Relaxed structures: C10H8Br2Fe

Hydrostatic pressure was applied to C10H8Br2Fe. The atoms and the lattice relaxed at each pressure.

C10H8Br2Fe (P21), relaxed in r2SCAN+D3(BJ) (our DFT code):
{"group": "P2_1", "cell": {"a": 6.22, "b": 10.004, "c": 7.801, "beta": 98.11}, "sites": [["Br", "2a", 0.009, 0.6174, 0.0214], ["Br", "2a", 0.1224, 0.3777, 0.6992], ["C", "2a", 0.1291, 0.8271, 0.7847], ["C", "2a", 0.1941, 0.7339, 0.9206], ["C", "2a", 0.2376, 0.6079, 0.496], ["C", "2a", 0.3018, 0.513, 0.6293], ["C", "2a", 0.3188, 0.8998, 0.7572], ["C", "2a", 0.3964, 0.1351, 0.4062], ["C", "2a", 0.4213, 0.7471, 0.9765], ["C", "2a", 0.4259, 0.6837, 0.4738], ["C", "2a", 0.4732, 0.0294, 0.3082], ["C", "2a", 0.4979, 0.8507, 0.8752], ["Fe", "2a", 0.3608, 0.7006, 0.721], ["H", "2a", 0.0323, 0.34, 0.2843], ["H", "2a", 0.0763, 0.6196, 0.4264], ["H", "2a", 0.2325, 0.173, 0.3896], ["H", "2a", 0.3271, 0.9751, 0.6593], ["H", "2a", 0.336, 0.3844, 0.1152], ["H", "2a", 0.3805, 0.9735, 0.205], ["H", "2a", 0.4314, 0.7662, 0.3856], ["H", "2a", 0.4836, 0.1881, 0.9249]]}

C10H8Br2Fe (P21), relaxed in rVV10 (our DFT code):
{"group": "P2_1", "cell": {"a": 6.165, "b": 9.965, "c": 7.797, "beta": 98.02}, "sites": [["Br", "2a", 0.0073, 0.6136, 0.0264], ["Br", "2a", 0.1204, 0.3731, 0.7009], ["C", "2a", 0.1241, 0.8279, 0.7862], ["C", "2a", 0.1928, 0.7339, 0.9226], ["C", "2a", 0.2382, 0.6055, 0.4932], ["C", "2a", 0.3034, 0.5105, 0.6284], ["C", "2a", 0.3148, 0.9033, 0.7582], ["C", "2a", 0.3903, 0.1335, 0.4095], ["C", "2a", 0.4229, 0.7497, 0.9787], ["C", "2a", 0.429, 0.6818, 0.4697], ["C", "2a", 0.468, 0.0272, 0.3096], ["C", "2a", 0.498, 0.8554, 0.8766], ["Fe", "2a", 0.3623, 0.7011, 0.7203], ["H", "2a", 0.0402, 0.3397, 0.2827], ["H", "2a", 0.0747, 0.6168, 0.4228], ["H", "2a", 0.2238, 0.1715, 0.3944], ["H", "2a", 0.3212, 0.9801, 0.66], ["H", "2a", 0.3347, 0.3918, 0.1132], ["H", "2a", 0.3731, 0.9711, 0.2059], ["H", "2a", 0.4346, 0.7643, 0.3795], ["H", "2a", 0.4788, 0.1913, 0.9218]]}

C10H8Br2Fe (P21), relaxed in SCAN+rVV10 (VASP):
{"group": "P2_1", "cell": {"a": 6.128, "b": 9.968, "c": 7.729, "beta": 97.87}, "sites": [["Br", "2a", 0.0028, 0.6146, 0.0225], ["Br", "2a", 0.1214, 0.3764, 0.6982], ["C", "2a", 0.1245, 0.8273, 0.7858], ["C", "2a", 0.1895, 0.7333, 0.9224], ["C", "2a", 0.2372, 0.6077, 0.4933], ["C", "2a", 0.3027, 0.5125, 0.6275], ["C", "2a", 0.3172, 0.9007, 0.7592], ["C", "2a", 0.3918, 0.1357, 0.4084], ["C", "2a", 0.4194, 0.7468, 0.9796], ["C", "2a", 0.4278, 0.6842, 0.4709], ["C", "2a", 0.4693, 0.0292, 0.3098], ["C", "2a", 0.4982, 0.8513, 0.8782], ["Fe", "2a", 0.3608, 0.7009, 0.7209], ["H", "2a", 0.0388, 0.3403, 0.2843], ["H", "2a", 0.0734, 0.6192, 0.4237], ["H", "2a", 0.2256, 0.1741, 0.3919], ["H", "2a", 0.3263, 0.9765, 0.6606], ["H", "2a", 0.3332, 0.3851, 0.1115], ["H", "2a", 0.3752, 0.9731, 0.2058], ["H", "2a", 0.4328, 0.7675, 0.3823], ["H", "2a", 0.4847, 0.1868, 0.9216]]}

C10H8Br2Fe (P21), relaxed in HSE06+D3(BJ) (our DFT code):
{"group": "P2_1", "cell": {"a": 6.223, "b": 10.015, "c": 7.823, "beta": 97.81}, "sites": [["Br", "2a", 0.013, 0.6178, 0.0219], ["Br", "2a", 0.1245, 0.3793, 0.6994], ["C", "2a", 0.1295, 0.8263, 0.7866], ["C", "2a", 0.1951, 0.7344, 0.9217], ["C", "2a", 0.2407, 0.6072, 0.4969], ["C", "2a", 0.3036, 0.5127, 0.6288], ["C", "2a", 0.3169, 0.8993, 0.7577], ["C", "2a", 0.3962, 0.1342, 0.407], ["C", "2a", 0.4208, 0.7488, 0.9756], ["C", "2a", 0.4278, 0.6824, 0.4745], ["C", "2a", 0.4728, 0.0291, 0.3098], ["C", "2a", 0.4955, 0.8518, 0.874], ["Fe", "2a", 0.3618, 0.7006, 0.721], ["H", "2a", 0.0316, 0.338, 0.2818], ["H", "2a", 0.08, 0.6193, 0.4279], ["H", "2a", 0.2328, 0.1723, 0.3906], ["H", "2a", 0.3241, 0.9742, 0.6596], ["H", "2a", 0.3393, 0.3862, 0.1174], ["H", "2a", 0.3804, 0.9737, 0.2071], ["H", "2a", 0.4335, 0.7647, 0.3867], ["H", "2a", 0.4831, 0.1908, 0.9263]]}

C10H8Br2Fe (P21), at 1 GPa, relaxed in r2SCAN+D3(BJ) (our DFT code):
{"group": "P2_1", "cell": {"a": 6.037, "b": 9.808, "c": 7.633, "beta": 98.64}, "sites": [["Br", "2a", 0.0027, 0.6137, 0.0225], ["Br", "2a", 0.1142, 0.3734, 0.6986], ["C", "2a", 0.1231, 0.83, 0.7835], ["C", "2a", 0.1905, 0.7345, 0.9223], ["C", "2a", 0.2328, 0.6059, 0.4895], ["C", "2a", 0.2995, 0.5098, 0.6266], ["C", "2a", 0.3187, 0.9041, 0.7569], ["C", "2a", 0.3897, 0.1338, 0.409], ["C", "2a", 0.425, 0.7477, 0.9805], ["C", "2a", 0.4265, 0.6829, 0.4672], ["C", "2a", 0.4684, 0.0265, 0.3085], ["C", "2a", 0.4963, 0.3537, 0.122], ["Fe", "2a", 0.3612, 0.7012, 0.7193], ["H", "2a", 0.0434, 0.3437, 0.2877], ["H", "2a", 0.0661, 0.6173, 0.4179], ["H", "2a", 0.2204, 0.1719, 0.392], ["H", "2a", 0.3252, 0.3882, 0.111], ["H", "2a", 0.3271, 0.9811, 0.6572], ["H", "2a", 0.3727, 0.9701, 0.2021], ["H", "2a", 0.4317, 0.7666, 0.3765], ["H", "2a", 0.4769, 0.1868, 0.919]]}

C10H8Br2Fe (P21), at 1 GPa, relaxed in rVV10 (our DFT code):
{"group": "P2_1", "cell": {"a": 6.019, "b": 9.804, "c": 7.665, "beta": 98.54}, "sites": [["Br", "2a", 0.0018, 0.6106, 0.0257], ["Br", "2a", 0.1137, 0.3698, 0.7006], ["C", "2a", 0.1191, 0.8303, 0.7843], ["C", "2a", 0.1897, 0.7347, 0.9232], ["C", "2a", 0.2342, 0.6036, 0.4879], ["C", "2a", 0.3015, 0.5078, 0.6263], ["C", "2a", 0.3146, 0.907, 0.7573], ["C", "2a", 0.3848, 0.1323, 0.4115], ["C", "2a", 0.4257, 0.7505, 0.9816], ["C", "2a", 0.4295, 0.6811, 0.4644], ["C", "2a", 0.4642, 0.0248, 0.3096], ["C", "2a", 0.4975, 0.358, 0.1214], ["Fe", "2a", 0.3627, 0.7017, 0.7187], ["H", "2a", 0.0495, 0.3427, 0.2866], ["H", "2a", 0.0662, 0.6148, 0.4158], ["H", "2a", 0.2139, 0.1704, 0.3958], ["H", "2a", 0.321, 0.985, 0.6576], ["H", "2a", 0.3261, 0.3951, 0.11], ["H", "2a", 0.3668, 0.9683, 0.2031], ["H", "2a", 0.4348, 0.7644, 0.3721], ["H", "2a", 0.4736, 0.1905, 0.9172]]}

C10H8Br2Fe (P21), at 1 GPa, relaxed in SCAN+rVV10 (VASP):
{"group": "P2_1", "cell": {"a": 6.012, "b": 9.755, "c": 7.59, "beta": 98.54}, "sites": [["Br", "2a", 0.0029, 0.1125, 0.9788], ["Br", "2a", 0.1138, 0.3714, 0.6991], ["C", "2a", 0.1201, 0.8312, 0.783], ["C", "2a", 0.1859, 0.7351, 0.9227], ["C", "2a", 0.2321, 0.605, 0.4883], ["C", "2a", 0.2992, 0.5085, 0.6263], ["C", "2a", 0.3174, 0.9056, 0.7579], ["C", "2a", 0.389, 0.1334, 0.4099], ["C", "2a", 0.4207, 0.7482, 0.983], ["C", "2a", 0.4264, 0.6827, 0.4658], ["C", "2a", 0.468, 0.0254, 0.3088], ["C", "2a", 0.4984, 0.3547, 0.1193], ["Fe", "2a", 0.3602, 0.7014, 0.7196], ["H", "2a", 0.0464, 0.3452, 0.2897], ["H", "2a", 0.0645, 0.6165, 0.4168], ["H", "2a", 0.219, 0.1719, 0.3926], ["H", "2a", 0.3262, 0.3891, 0.1072], ["H", "2a", 0.3273, 0.983, 0.6576], ["H", "2a", 0.3719, 0.9688, 0.2014], ["H", "2a", 0.4313, 0.7673, 0.3749], ["H", "2a", 0.4819, 0.1863, 0.9158]]}

C10H8Br2Fe (P21), at 1 GPa, relaxed in HSE06+D3(BJ) (our DFT code):
{"group": "P2_1", "cell": {"a": 6.032, "b": 9.809, "c": 7.636, "beta": 98.39}, "sites": [["Br", "2a", 0.0062, 0.6142, 0.0236], ["Br", "2a", 0.1162, 0.3748, 0.6986], ["C", "2a", 0.1237, 0.8294, 0.7855], ["C", "2a", 0.1916, 0.735, 0.9237], ["C", "2a", 0.2356, 0.6052, 0.4897], ["C", "2a", 0.3013, 0.5093, 0.6258], ["C", "2a", 0.3174, 0.9037, 0.7575], ["C", "2a", 0.3891, 0.133, 0.4102], ["C", "2a", 0.4248, 0.7492, 0.9802], ["C", "2a", 0.4284, 0.6819, 0.4672], ["C", "2a", 0.4677, 0.0262, 0.3103], ["C", "2a", 0.498, 0.3546, 0.1227], ["Fe", "2a", 0.3625, 0.7013, 0.7192], ["H", "2a", 0.0428, 0.342, 0.2853], ["H", "2a", 0.0692, 0.6171, 0.4186], ["H", "2a", 0.2202, 0.1714, 0.3933], ["H", "2a", 0.3248, 0.9804, 0.6575], ["H", "2a", 0.3274, 0.3897, 0.1125], ["H", "2a", 0.3719, 0.9701, 0.204], ["H", "2a", 0.4336, 0.7655, 0.3768], ["H", "2a", 0.4758, 0.189, 0.9197]]}

C10H8Br2Fe (P21), at 2 GPa, relaxed in r2SCAN+D3(BJ) (our DFT code):
{"group": "P2_1", "cell": {"a": 5.924, "b": 9.682, "c": 7.524, "beta": 98.82}, "sites": [["Br", "2a", 0.0017, 0.1108, 0.9766], ["Br", "2a", 0.1087, 0.3708, 0.6983], ["C", "2a", 0.1179, 0.8314, 0.7824], ["C", "2a", 0.1872, 0.7349, 0.9234], ["C", "2a", 0.2305, 0.6044, 0.4854], ["C", "2a", 0.2981, 0.5076, 0.6252], ["C", "2a", 0.3169, 0.9069, 0.7561], ["C", "2a", 0.385, 0.1329, 0.4103], ["C", "2a", 0.426, 0.7486, 0.983], ["C", "2a", 0.4278, 0.6824, 0.4632], ["C", "2a", 0.4656, 0.0247, 0.3082], ["C", "2a", 0.4944, 0.3562, 0.1207], ["Fe", "2a", 0.3611, 0.7016, 0.7182], ["H", "2a", 0.0518, 0.3453, 0.29], ["H", "2a", 0.0606, 0.6155, 0.4126], ["H", "2a", 0.2123, 0.1711, 0.3929], ["H", "2a", 0.3203, 0.3917, 0.1088], ["H", "2a", 0.3249, 0.9849, 0.6552], ["H", "2a", 0.3683, 0.9679, 0.1995], ["H", "2a", 0.4331, 0.7668, 0.3709], ["H", "2a", 0.4738, 0.1867, 0.9152]]}

C10H8Br2Fe (P21), at 2 GPa, relaxed in rVV10 (our DFT code):
{"group": "P2_1", "cell": {"a": 5.921, "b": 9.701, "c": 7.567, "beta": 98.81}, "sites": [["Br", "2a", 0.0024, 0.1088, 0.9743], ["Br", "2a", 0.1087, 0.3679, 0.7001], ["C", "2a", 0.1145, 0.8317, 0.7822], ["C", "2a", 0.1866, 0.7352, 0.9232], ["C", "2a", 0.2317, 0.6022, 0.4837], ["C", "2a", 0.3, 0.506, 0.6245], ["C", "2a", 0.3131, 0.9093, 0.7557], ["C", "2a", 0.3811, 0.1315, 0.4128], ["C", "2a", 0.4266, 0.7512, 0.9831], ["C", "2a", 0.4302, 0.6804, 0.4603], ["C", "2a", 0.4619, 0.0233, 0.3096], ["C", "2a", 0.4956, 0.36, 0.1209], ["Fe", "2a", 0.3624, 0.7021, 0.717], ["H", "2a", 0.057, 0.3443, 0.29], ["H", "2a", 0.0608, 0.613, 0.4103], ["H", "2a", 0.2071, 0.1696, 0.3968], ["H", "2a", 0.3193, 0.9879, 0.6547], ["H", "2a", 0.3214, 0.3977, 0.1087], ["H", "2a", 0.3632, 0.9666, 0.2008], ["H", "2a", 0.4356, 0.7641, 0.3663], ["H", "2a", 0.4708, 0.1903, 0.9146]]}

C10H8Br2Fe (P21), at 2 GPa, relaxed in SCAN+rVV10 (VASP):
{"group": "P2_1", "cell": {"a": 5.89, "b": 9.659, "c": 7.497, "beta": 99.01}, "sites": [["Br", "2a", 0.0057, 0.1106, 0.9775], ["Br", "2a", 0.1067, 0.3701, 0.6983], ["C", "2a", 0.1162, 0.8327, 0.7822], ["C", "2a", 0.1842, 0.7357, 0.9239], ["C", "2a", 0.2283, 0.6041, 0.4845], ["C", "2a", 0.2968, 0.507, 0.6246], ["C", "2a", 0.3176, 0.9078, 0.7574], ["C", "2a", 0.3845, 0.1325, 0.4105], ["C", "2a", 0.4243, 0.7487, 0.9855], ["C", "2a", 0.4269, 0.6823, 0.4624], ["C", "2a", 0.4654, 0.0237, 0.3083], ["C", "2a", 0.4935, 0.3563, 0.1178], ["Fe", "2a", 0.3605, 0.7017, 0.719], ["H", "2a", 0.0542, 0.3471, 0.292], ["H", "2a", 0.0569, 0.6156, 0.4115], ["H", "2a", 0.2105, 0.1708, 0.3926], ["H", "2a", 0.3176, 0.391, 0.1049], ["H", "2a", 0.3273, 0.9857, 0.6557], ["H", "2a", 0.3676, 0.9666, 0.199], ["H", "2a", 0.4319, 0.7675, 0.3703], ["H", "2a", 0.4759, 0.1859, 0.9122]]}

C10H8Br2Fe (P21), at 2 GPa, relaxed in HSE06+D3(BJ) (our DFT code):
{"group": "P2_1", "cell": {"a": 5.908, "b": 9.678, "c": 7.525, "beta": 98.62}, "sites": [["Br", "2a", 0.0003, 0.6115, 0.0237], ["Br", "2a", 0.1112, 0.3717, 0.6987], ["C", "2a", 0.1193, 0.8314, 0.7847], ["C", "2a", 0.1882, 0.7355, 0.9249], ["C", "2a", 0.2331, 0.6039, 0.4861], ["C", "2a", 0.3002, 0.5072, 0.6246], ["C", "2a", 0.3174, 0.9066, 0.7576], ["C", "2a", 0.3838, 0.1323, 0.4113], ["C", "2a", 0.4262, 0.7496, 0.9833], ["C", "2a", 0.4298, 0.6816, 0.4636], ["C", "2a", 0.4641, 0.0243, 0.31], ["C", "2a", 0.4945, 0.3566, 0.1202], ["Fe", "2a", 0.3629, 0.7016, 0.7186], ["H", "2a", 0.0505, 0.3445, 0.2879], ["H", "2a", 0.0631, 0.6156, 0.4137], ["H", "2a", 0.2111, 0.1708, 0.3941], ["H", "2a", 0.3204, 0.3921, 0.1089], ["H", "2a", 0.3254, 0.9844, 0.6565], ["H", "2a", 0.3665, 0.9677, 0.2017], ["H", "2a", 0.4349, 0.7662, 0.3718], ["H", "2a", 0.4728, 0.1881, 0.9153]]}

C10H8Br2Fe (P21), at 3 GPa, relaxed in r2SCAN+D3(BJ) (our DFT code):
{"group": "P2_1", "cell": {"a": 5.835, "b": 9.609, "c": 7.435, "beta": 98.99}, "sites": [["Br", "2a", 0.0047, 0.1095, 0.9758], ["Br", "2a", 0.1044, 0.3699, 0.697], ["C", "2a", 0.1176, 0.833, 0.783], ["C", "2a", 0.1867, 0.7353, 0.9253], ["C", "2a", 0.2304, 0.6044, 0.4828], ["C", "2a", 0.2981, 0.5068, 0.6241], ["C", "2a", 0.3205, 0.9085, 0.7577], ["C", "2a", 0.3792, 0.1323, 0.4103], ["C", "2a", 0.4291, 0.7481, 0.9866], ["C", "2a", 0.4312, 0.6826, 0.4611], ["C", "2a", 0.4621, 0.0233, 0.3077], ["C", "2a", 0.4886, 0.3566, 0.1172], ["Fe", "2a", 0.3635, 0.7019, 0.7186], ["H", "2a", 0.0543, 0.3477, 0.291], ["H", "2a", 0.0581, 0.6158, 0.4088], ["H", "2a", 0.2035, 0.17, 0.3922], ["H", "2a", 0.3117, 0.3918, 0.1043], ["H", "2a", 0.3296, 0.9874, 0.6562], ["H", "2a", 0.3643, 0.9657, 0.1975], ["H", "2a", 0.4373, 0.7677, 0.3681], ["H", "2a", 0.4701, 0.1849, 0.9107]]}

C10H8Br2Fe (P21), at 3 GPa, relaxed in rVV10 (our DFT code):
{"group": "P2_1", "cell": {"a": 5.837, "b": 9.642, "c": 7.48, "beta": 98.76}, "sites": [["Br", "2a", 0.0058, 0.1072, 0.9729], ["Br", "2a", 0.1042, 0.3674, 0.6981], ["C", "2a", 0.1139, 0.8327, 0.7835], ["C", "2a", 0.1856, 0.7352, 0.9256], ["C", "2a", 0.2329, 0.6026, 0.4814], ["C", "2a", 0.3003, 0.5055, 0.6235], ["C", "2a", 0.316, 0.9105, 0.7578], ["C", "2a", 0.3748, 0.1308, 0.4124], ["C", "2a", 0.4287, 0.7506, 0.9868], ["C", "2a", 0.435, 0.6809, 0.459], ["C", "2a", 0.4586, 0.0221, 0.3089], ["C", "2a", 0.4909, 0.3602, 0.1172], ["Fe", "2a", 0.3648, 0.7023, 0.7178], ["H", "2a", 0.0594, 0.346, 0.2901], ["H", "2a", 0.06, 0.6139, 0.407], ["H", "2a", 0.198, 0.1685, 0.3954], ["H", "2a", 0.3143, 0.3979, 0.1042], ["H", "2a", 0.3232, 0.9901, 0.6566], ["H", "2a", 0.3601, 0.9645, 0.1989], ["H", "2a", 0.4416, 0.7654, 0.3647], ["H", "2a", 0.4684, 0.1885, 0.9101]]}

C10H8Br2Fe (P21), at 3 GPa, relaxed in SCAN+rVV10 (VASP):
{"group": "P2_1", "cell": {"a": 5.808, "b": 9.595, "c": 7.412, "beta": 99.32}, "sites": [["Br", "2a", 0.0034, 0.1103, 0.9756], ["Br", "2a", 0.1033, 0.3698, 0.6956], ["C", "2a", 0.1207, 0.8347, 0.7843], ["C", "2a", 0.1896, 0.7366, 0.9272], ["C", "2a", 0.2301, 0.6039, 0.4816], ["C", "2a", 0.299, 0.506, 0.6232], ["C", "2a", 0.3257, 0.9091, 0.7591], ["C", "2a", 0.3769, 0.1319, 0.4103], ["C", "2a", 0.4318, 0.6824, 0.4604], ["C", "2a", 0.4338, 0.7479, 0.9888], ["C", "2a", 0.4596, 0.0224, 0.3078], ["C", "2a", 0.4823, 0.3559, 0.1153], ["Fe", "2a", 0.3653, 0.7016, 0.7192], ["H", "2a", 0.0523, 0.3501, 0.2906], ["H", "2a", 0.0561, 0.6156, 0.4076], ["H", "2a", 0.2002, 0.1702, 0.3914], ["H", "2a", 0.3037, 0.3901, 0.1025], ["H", "2a", 0.3356, 0.9877, 0.6567], ["H", "2a", 0.361, 0.9648, 0.1968], ["H", "2a", 0.437, 0.7683, 0.3678], ["H", "2a", 0.4654, 0.1837, 0.9083]]}

C10H8Br2Fe (P21), at 3 GPa, relaxed in HSE06+D3(BJ) (our DFT code):
{"group": "P2_1", "cell": {"a": 5.822, "b": 9.589, "c": 7.432, "beta": 98.8}, "sites": [["Br", "2a", 0.0029, 0.1095, 0.9757], ["Br", "2a", 0.1062, 0.3705, 0.6976], ["C", "2a", 0.1173, 0.8328, 0.7846], ["C", "2a", 0.1867, 0.7358, 0.9265], ["C", "2a", 0.2322, 0.6035, 0.483], ["C", "2a", 0.2994, 0.506, 0.6234], ["C", "2a", 0.3188, 0.9085, 0.7583], ["C", "2a", 0.379, 0.1315, 0.4114], ["C", "2a", 0.4282, 0.7496, 0.9865], ["C", "2a", 0.4323, 0.6816, 0.4612], ["C", "2a", 0.4615, 0.0228, 0.3094], ["C", "2a", 0.4907, 0.3576, 0.1175], ["Fe", "2a", 0.3641, 0.7019, 0.7186], ["H", "2a", 0.0547, 0.3465, 0.2895], ["H", "2a", 0.0599, 0.6155, 0.4093], ["H", "2a", 0.2034, 0.1698, 0.3933], ["H", "2a", 0.3139, 0.3934, 0.1051], ["H", "2a", 0.3275, 0.9871, 0.6562], ["H", "2a", 0.3634, 0.9655, 0.1993], ["H", "2a", 0.4381, 0.767, 0.3685], ["H", "2a", 0.4699, 0.1869, 0.9111]]}

C10H8Br2Fe (P21), at 4 GPa, relaxed in r2SCAN+D3(BJ) (our DFT code):
{"group": "P2_1", "cell": {"a": 5.774, "b": 9.522, "c": 7.374, "beta": 99.26}, "sites": [["Br", "2a", 0.007, 0.1083, 0.9763], ["Br", "2a", 0.1021, 0.3678, 0.6978], ["C", "2a", 0.1147, 0.8343, 0.7814], ["C", "2a", 0.1849, 0.7359, 0.9252], ["C", "2a", 0.2275, 0.6028, 0.4802], ["C", "2a", 0.2971, 0.505, 0.6232], ["C", "2a", 0.3197, 0.9105, 0.7565], ["C", "2a", 0.3778, 0.132, 0.4116], ["C", "2a", 0.4298, 0.6821, 0.4582], ["C", "2a", 0.4301, 0.7487, 0.9874], ["C", "2a", 0.4606, 0.0222, 0.3078], ["C", "2a", 0.487, 0.358, 0.117], ["Fe", "2a", 0.3629, 0.7022, 0.7174], ["H", "2a", 0.0529, 0.6137, 0.4057], ["H", "2a", 0.0593, 0.3494, 0.2933], ["H", "2a", 0.2002, 0.1701, 0.3937], ["H", "2a", 0.3082, 0.3936, 0.1038], ["H", "2a", 0.3288, 0.9898, 0.654], ["H", "2a", 0.3613, 0.9645, 0.1963], ["H", "2a", 0.4349, 0.7677, 0.3639], ["H", "2a", 0.468, 0.1846, 0.9092]]}

C10H8Br2Fe (P21), at 4 GPa, relaxed in rVV10 (our DFT code):
{"group": "P2_1", "cell": {"a": 5.787, "b": 9.554, "c": 7.423, "beta": 99.16}, "sites": [["Br", "2a", 0.0077, 0.106, 0.9744], ["Br", "2a", 0.1019, 0.3656, 0.6997], ["C", "2a", 0.1113, 0.8342, 0.7816], ["C", "2a", 0.1839, 0.7357, 0.9252], ["C", "2a", 0.2288, 0.6011, 0.4789], ["C", "2a", 0.2986, 0.5038, 0.6227], ["C", "2a", 0.3154, 0.9124, 0.7566], ["C", "2a", 0.375, 0.1307, 0.414], ["C", "2a", 0.4295, 0.751, 0.9875], ["C", "2a", 0.4317, 0.6805, 0.4559], ["C", "2a", 0.458, 0.021, 0.3092], ["C", "2a", 0.4895, 0.3614, 0.117], ["Fe", "2a", 0.3637, 0.7026, 0.7166], ["H", "2a", 0.0537, 0.6119, 0.4043], ["H", "2a", 0.0638, 0.3479, 0.2928], ["H", "2a", 0.1967, 0.1689, 0.3972], ["H", "2a", 0.3112, 0.3993, 0.1034], ["H", "2a", 0.3228, 0.9924, 0.6543], ["H", "2a", 0.3576, 0.9635, 0.1979], ["H", "2a", 0.437, 0.7655, 0.3604], ["H", "2a", 0.4666, 0.1878, 0.9087]]}

C10H8Br2Fe (P21), at 4 GPa, relaxed in SCAN+rVV10 (VASP):
{"group": "P2_1", "cell": {"a": 5.749, "b": 9.514, "c": 7.358, "beta": 99.49}, "sites": [["Br", "2a", 0.0049, 0.109, 0.9751], ["Br", "2a", 0.1014, 0.3682, 0.6958], ["C", "2a", 0.1186, 0.8356, 0.7831], ["C", "2a", 0.1883, 0.7368, 0.9274], ["C", "2a", 0.2301, 0.6029, 0.4799], ["C", "2a", 0.2997, 0.5045, 0.6228], ["C", "2a", 0.3255, 0.9109, 0.7587], ["C", "2a", 0.3729, 0.1313, 0.4103], ["C", "2a", 0.4336, 0.6822, 0.4589], ["C", "2a", 0.4348, 0.7485, 0.9903], ["C", "2a", 0.4565, 0.0212, 0.307], ["C", "2a", 0.4807, 0.3575, 0.1142], ["Fe", "2a", 0.3667, 0.7018, 0.7189], ["H", "2a", 0.0541, 0.6145, 0.4053], ["H", "2a", 0.0563, 0.3511, 0.2927], ["H", "2a", 0.1943, 0.1696, 0.3912], ["H", "2a", 0.3004, 0.3921, 0.1006], ["H", "2a", 0.3355, 0.9901, 0.6556], ["H", "2a", 0.3571, 0.9632, 0.1948], ["H", "2a", 0.4387, 0.7686, 0.3654], ["H", "2a", 0.4635, 0.1836, 0.9061]]}

C10H8Br2Fe (P21), at 4 GPa, relaxed in HSE06+D3(BJ) (our DFT code):
{"group": "P2_1", "cell": {"a": 5.751, "b": 9.507, "c": 7.365, "beta": 98.99}, "sites": [["Br", "2a", 0.0056, 0.1083, 0.9758], ["Br", "2a", 0.1033, 0.3686, 0.6977], ["C", "2a", 0.1147, 0.8341, 0.7834], ["C", "2a", 0.185, 0.7363, 0.9267], ["C", "2a", 0.2307, 0.6023, 0.4804], ["C", "2a", 0.2989, 0.5045, 0.6225], ["C", "2a", 0.3188, 0.9104, 0.7574], ["C", "2a", 0.3758, 0.131, 0.4121], ["C", "2a", 0.4295, 0.7501, 0.9878], ["C", "2a", 0.433, 0.6812, 0.4587], ["C", "2a", 0.4593, 0.0216, 0.309], ["C", "2a", 0.4883, 0.359, 0.1168], ["Fe", "2a", 0.3643, 0.7022, 0.7178], ["H", "2a", 0.0561, 0.614, 0.4058], ["H", "2a", 0.0594, 0.348, 0.2917], ["H", "2a", 0.198, 0.1695, 0.3938], ["H", "2a", 0.3095, 0.3951, 0.104], ["H", "2a", 0.3277, 0.9894, 0.6544], ["H", "2a", 0.3601, 0.9641, 0.1975], ["H", "2a", 0.4387, 0.7671, 0.3649], ["H", "2a", 0.4676, 0.1865, 0.9089]]}
